Relaxed structures: MgSnO2

In MgSnO2, every Mg atom was replaced by Zn or Cd. Each began in the structure of MgSnO2, and the atoms and the lattice relaxed within its symmetry.

MgSnO2 (P21/m), unstable to distortion according to a learned potential, relaxed in r2SCAN+D3(BJ) (VASP):
{"group": "P2_1/m", "cell": {"a": 4.927, "b": 3.488, "c": 7.435, "beta": 103.22}, "sites": [["Mg", "2e", 0.0519, 0.25, 0.1525], ["O", "2e", 0.2103, 0.75, 0.0926], ["O", "2e", 0.3636, 0.25, 0.379], ["Sn", "2e", 0.4247, 0.25, 0.6895]]}

MgSnO2 (P21/m), unstable to distortion according to a learned potential, relaxed in vdW-DF-cx (SIESTA):
{"group": "P2_1/m", "cell": {"a": 5.028, "b": 3.562, "c": 7.448, "beta": 101.55}, "sites": [["Mg", "2e", 0.0608, 0.25, 0.1529], ["O", "2e", 0.212, 0.75, 0.0868], ["O", "2e", 0.3619, 0.25, 0.3786], ["Sn", "2e", 0.4224, 0.25, 0.6945]]}

ZnSnO2 (P21/m), unstable to distortion according to a learned potential, relaxed in r2SCAN+D3(BJ) (VASP):
{"group": "P2_1/m", "cell": {"a": 4.789, "b": 3.403, "c": 7.36, "beta": 100.56}, "sites": [["O", "2e", 0.2205, 0.75, 0.0893], ["O", "2e", 0.3531, 0.25, 0.3808], ["Sn", "2e", 0.4208, 0.25, 0.6956], ["Zn", "2e", 0.0244, 0.25, 0.1597]]}

ZnSnO2 (P21/m), unstable to distortion according to a learned potential, relaxed in vdW-DF-cx (SIESTA):
{"group": "P2_1/m", "cell": {"a": 4.883, "b": 3.504, "c": 7.243, "beta": 98.98}, "sites": [["O", "2e", 0.2304, 0.75, 0.0736], ["O", "2e", 0.3621, 0.25, 0.3755], ["Sn", "2e", 0.4024, 0.25, 0.7016], ["Zn", "2e", 0.0628, 0.25, 0.154]]}

CdSnO2 (P21/m), unstable to distortion according to a learned potential, relaxed in r2SCAN+D3(BJ) (VASP):
{"group": "P2_1/m", "cell": {"a": 5.076, "b": 3.485, "c": 7.75, "beta": 100.66}, "sites": [["Cd", "2e", 0.052, 0.75, 0.8243], ["O", "2e", 0.2019, 0.75, 0.115], ["O", "2e", 0.3528, 0.25, 0.3968], ["Sn", "2e", 0.468, 0.25, 0.6888]]}

CdSnO2 (P21/m), unstable to distortion according to a learned potential, relaxed in vdW-DF-cx (SIESTA):
{"group": "P2_1/m", "cell": {"a": 5.113, "b": 3.55, "c": 7.761, "beta": 99.95}, "sites": [["Cd", "2e", 0.0382, 0.75, 0.8228], ["O", "2e", 0.2016, 0.75, 0.1113], ["O", "2e", 0.3494, 0.25, 0.3953], ["Sn", "2e", 0.4606, 0.25, 0.6919]]}

CdSnO2 (P21/m), held on the lattice of MgSnO2, relaxed in r2SCAN+D3(BJ) (VASP):
{"group": "P2_1/m", "cell": {"a": 4.927, "b": 3.488, "c": 7.434, "beta": 103.19}, "sites": [["Cd", "2e", 0.0428, 0.75, 0.8166], ["O", "2e", 0.2147, 0.75, 0.1093], ["O", "2e", 0.3694, 0.25, 0.3909], ["Sn", "2e", 0.4404, 0.25, 0.687]]}

CdSnO2 (P21/m), held on the lattice of MgSnO2, relaxed in PBE+D3(BJ) (VASP):
{"group": "P2_1/m", "cell": {"a": 4.923, "b": 3.516, "c": 7.417, "beta": 101.75}, "sites": [["Cd", "2e", 0.0428, 0.75, 0.8149], ["O", "2e", 0.2134, 0.75, 0.1082], ["O", "2e", 0.3641, 0.25, 0.3922], ["Sn", "2e", 0.442, 0.25, 0.6904]]}

CdSnO2 (P21/m), held on the lattice of MgSnO2, relaxed in vdW-DF-cx (SIESTA):
{"group": "P2_1/m", "cell": {"a": 5.026, "b": 3.562, "c": 7.453, "beta": 101.58}, "sites": [["Cd", "2e", 0.0321, 0.75, 0.8155], ["O", "2e", 0.2086, 0.75, 0.1077], ["O", "2e", 0.364, 0.25, 0.3911], ["Sn", "2e", 0.4419, 0.25, 0.693]]}
